Tetragonal Pb4Sn4S4Te3Se from first principles

This crystal was built from PbSnSSe (Pmm2; itself made from PbS by substitution) by replacing 75% of the Se by Te in an ordered pattern.

Method
Structure relaxed by LDA in the program VASP. Relaxed separately: the machine-learned potential PET-OMAD-S.

Computing times, on virtual CPUs of a shared server
Method | k-points | One run
LDA (VASP) | 4×4×4 | 3.5 min on 4 CPUs
PET-OMAD-S | n/a | 1.4 s on 1 CPU
One run is the wall time to compute the 16-atom cell from scratch, at fixed geometry with those k-points, plus any analysis of its bands, orbitals and charges, which differs between methods.

A machine-learned potential finds that this structure, once disturbed, distorts and gains at least 30 meV per atom. The formation energy's elemental references include the S8 molecule.

Structure
data_Pb4Sn4S4Te3Se
_symmetry_space_group_name_H-M 'I4/mmm'
_symmetry_Int_Tables_number 139
_cell_length_a 8.503
_cell_length_b 8.503
_cell_length_c 12.118
_cell_angle_alpha 90
_cell_angle_beta 90
_cell_angle_gamma 90
loop_
_atom_site_label
_atom_site_fract_x
_atom_site_fract_y
_atom_site_fract_z
S1 0.25 0.25 0.25
Te1 0 0 0
Te2 0 0.5 0
Se1 0 0 0.5
Sn1 0.2557 0.2557 0
Pb1 0 0 0.2553
Pb2 0 0.5 0.25

Sn has 2 S at 3.03, 1 Se at 2.94 and 3 Te at 3.01 to 3.08 Å.

Properties
Property | LDA | PET-OMAD-S
Formation energy (eV/atom) | −0.401 | −0.384
Volume per atom (Å³) | 27.38 | 28.09

It has no band gap in LDA.

Stability
At 0 K, PET-OMAD-S finds it unstable, with imaginary vibration at the zone centre (down to 120i cm⁻¹).